Relaxed structures: Sc3AlC

In Sc3AlC, every Al atom was replaced by Zn or In. Each began in the structure of Sc3AlC, and the atoms and the lattice relaxed within its symmetry.

Sc3AlC (Pm-3m), relaxed in PBEsol (VASP):
{"group": "Pm-3m", "cell": {"a": 4.471}, "sites": [["Al", "1a", 0, 0, 0], ["C", "1b", 0.5, 0.5, 0.5], ["Sc", "3c", 0, 0.5, 0.5]]}

Sc3ZnC (Pm-3m), unstable to distortion according to a learned potential, relaxed in PBEsol (VASP):
{"group": "Pm-3m", "cell": {"a": 4.461}, "sites": [["C", "1b", 0.5, 0.5, 0.5], ["Sc", "3c", 0, 0.5, 0.5], ["Zn", "1a", 0, 0, 0]]}

Sc3InC (Pm-3m), held on the lattice of Sc3AlC, relaxed in PBEsol (VASP):
{"group": "Pm-3m", "cell": {"a": 4.471}, "sites": [["C", "1b", 0.5, 0.5, 0.5], ["In", "1a", 0, 0, 0], ["Sc", "3c", 0, 0.5, 0.5]]}

Sc3InC (Pm-3m), held on the lattice of Sc3AlC, relaxed in LDA (GPAW):
{"group": "Pm-3m", "cell": {"a": 4.423}, "sites": [["C", "1b", 0.5, 0.5, 0.5], ["In", "1a", 0, 0, 0], ["Sc", "3c", 0, 0.5, 0.5]]}
